Monoclinic MgZn3C4N8 from first principles

This crystal was derived from ZnCN2 (I-42d) by replacing 25% of the Zn by Mg in an ordered pattern.

VASP relaxed the cell in HSE06, with PBE PAW potentials (C, N, Mg, Zn), a 520 eV cutoff, Gaussian smearing of 0.02 eV, 25% exact exchange screened at 0.2 1/Å, and energies, forces and stresses corrected to twice the k-points along each axis by r2SCAN's change. A copy was also relaxed with r2SCAN (VASP) and the machine-learned potential PET-OMat-S.

Computing times, on virtual CPUs of a shared Intel Xeon server
Method | k-points | One run
HSE06 (VASP) | 3×3×3 | 10 min on 16 CPUs
r2SCAN (VASP) | 6×6×6 | 5 min on 16 CPUs
M06-2X (VASP) | 3×3×3 | 5.8 min on 16 CPUs
PET-OMat-S | n/a | under 1 s on 1 CPU
One run is the wall time to compute the 16-atom cell from scratch, at fixed geometry with those k-points, plus any analysis of its bands, orbitals and charges, which differs between methods. Semilocal runs correct the energies, forces and stresses of HSE06 (VASP) for a coarse k-mesh, and a single run's time leaves them out.

The formation energy's elemental references include diamond-cubic C. The HSE06 k-mesh is coarse, which can put its gap about 0.05 eV off.

The crystal is monoclinic (C2). Its primitive cell in extended XYZ format, in Å:
16
Lattice="-4.4728 4.5005 2.705 4.4738 -4.5005 2.7064 4.4728 4.5005 -2.705" pbc="T T T"
C 2.237 5.138 -0.676
C 3.85 2.269 0.682
C 2.237 -0.682 2.03
C 0.624 2.269 3.378
N 1.712 5.168 0.427
N 3.823 1.74 -0.417
N 2.772 -0.694 3.126
N 0.662 2.792 2.272
N 7.235 0.668 0.927
N 5.124 -2.76 1.771
N 1.702 -0.694 0.933
N 3.812 2.792 1.788
Mg -2.236 4.924 2.029
Zn -0.421 2.245 0.677
Zn 2.237 4.085 2.03
Zn 0.421 6.745 0.676

At 0 K, PET-OMat-S finds no imaginary vibration at the zone centre.

Method | Band gap (eV) | Formation energy (eV/atom) | Volume per atom (Å³) | Bulk modulus (GPa)
HSE06 | 4.91 | −0.251 | 13.62 | n/a
r2SCAN | 3.95 | −0.335 | 13.23 | n/a
PET-OMat-S | n/a | −0.270 | 13.79 | 67

In HSE06 the gap is indirect; the conduction edge is mainly N s and Zn s. M06-2X typically makes a semiconductor's gap 2.3 eV too wide. The hybrid M06-2X in the program VASP disagrees on the band gap, giving 7.05 eV.